Relaxed structures: Mn3N2

In Mn3N2, one Mn atom in 24 (5-fold site) was replaced by Be, Ca or Er. All runs used one cell of 40 atoms, in which the atoms and the lattice relaxed.

Be substituting for Mn (5-fold site) in Mn3N2 (I4/mmm), 1 in 24, spin-polarized, relaxed in PBEsol:
40
Lattice="-5.6001 0 0 0 5.604 0.0024 -2.8 2.7968 -11.557" pbc="T T T"
Mn -4.197 4.199 -9.758
Mn -6.997 7.004 -9.756
N -5.598 2.801 -9.67
N -2.796 2.801 -9.67
Mn -6.997 4.2 -9.717
N -5.598 5.601 -9.668
N -2.797 5.601 -9.668
Mn -4.197 7.004 -9.728
N -4.197 4.2 -7.676
N -6.997 7.002 -7.674
N -4.197 7.001 -7.653
Mn -5.597 2.799 -7.589
Mn -2.797 2.799 -7.589
N -6.997 4.199 -7.628
Mn -5.598 5.6 -7.594
Mn -2.796 5.6 -7.594
Mn -4.197 4.211 -5.787
Mn -6.997 6.995 -5.786
Mn -4.197 6.987 -5.772
Mn -1.397 4.207 -5.735
Mn -5.584 2.79 -3.98
Mn -2.811 2.79 -3.98
N -4.197 1.402 -3.872
N -1.397 1.401 -3.904
N -4.197 4.203 -3.903
Mn -5.592 5.609 -3.945
Mn -2.802 5.609 -3.945
N -1.397 4.202 -3.832
Be -1.397 3.957 -2.099
N -5.633 2.841 -1.894
N -2.762 2.841 -1.894
N -5.587 5.618 -1.89
N -2.807 5.618 -1.89
Mn -4.197 1.42 -1.809
Mn -1.397 1.365 -1.837
Mn -4.197 4.222 -1.838
Mn -5.562 0.044 -0.006
Mn -2.833 0.044 -0.006
Mn -5.555 2.774 -0.001
Mn -2.839 2.774 -0.001

Ca substituting for Mn (5-fold site) in Mn3N2 (I4/mmm), 1 in 24, spin-polarized, relaxed in PBEsol:
{"group": "I4mm", "cell": {"a": 5.717, "c": 23.14}, "sites": [["Ca", "2a", 0, 0, 0.3234], ["Mn", "2a", 0, 0, 0.0007], ["Mn", "2a", 0, 0, 0.1726], ["Mn", "2a", 0, 0, 0.5008], ["Mn", "2a", 0, 0, 0.6669], ["Mn", "2a", 0, 0, 0.8279], ["Mn", "4b", 0, 0.5, 0.0005], ["Mn", "4b", 0, 0.5, 0.1709], ["Mn", "4b", 0, 0.5, 0.3289], ["Mn", "8c", 0.2235, 0.2235, 0.7487], ["Mn", "8c", 0.2491, 0.2491, 0.0803], ["Mn", "8c", 0.2491, 0.2491, 0.9212], ["N", "2a", 0, 0, 0.0822], ["N", "2a", 0, 0, 0.4217], ["N", "2a", 0, 0, 0.5817], ["N", "2a", 0, 0, 0.9189], ["N", "4b", 0, 0.5, 0.0819], ["N", "4b", 0, 0.5, 0.4187], ["N", "8c", 0.2327, 0.2327, 0.8314], ["N", "8c", 0.2497, 0.2497, 0.1686]]}
